Crystal record: W5Ni4 (I4/mmm)

This crystal was modelled from Fe5Ni4 (I4/mmm) by replacing Fe by Mo, then replacing Mo by W.

Method
VASP relaxed the cell in PBEsol, with PBE PAW potentials (Ni, W_sv), a 500 eV cutoff, Gaussian smearing of 0.1 eV.

Computing times, on virtual CPUs of a shared AMD EPYC server
Method | k-points | One run
PBEsol (VASP) | 9×9×9 | 1.9 min on 6 CPUs
One run is the wall time to compute the 9-atom cell from scratch, at fixed geometry with those k-points, plus any analysis of its bands, orbitals and charges, which differs between methods.

The properties listed below are for a state with no moment on Ni. The density of states is a broadened average over interpolated bands, and can be 20% or more from the value at the Fermi level itself.

Properties
Formation energy (eV/atom): PBEsol gives 0.109
Volume per atom (Å³): PBEsol gives 13.34
Density of states at E_F (states/eV per atom): PBEsol gives 0.77

It has no band gap in PBEsol, and the states at the Fermi level are mainly W d and Ni d. The machine-learned potential SevenNet-0 has no result, as it relaxes the parent to another structure. The force field EAM has no result, as it relaxes the parent to another structure.

Stability
In PBEsol it is unstable against its elements.

Structure
{"space_group": "I4/mmm (No. 139)", "abc_angstrom": [8.22, 8.22, 3.553], "angles": [90, 90, 90], "sites": [["W", "2a", 0, 0, 0], ["W", "8i", 0, 0.3209, 0], ["Ni", "8h", 0.331, 0.331, 0]]}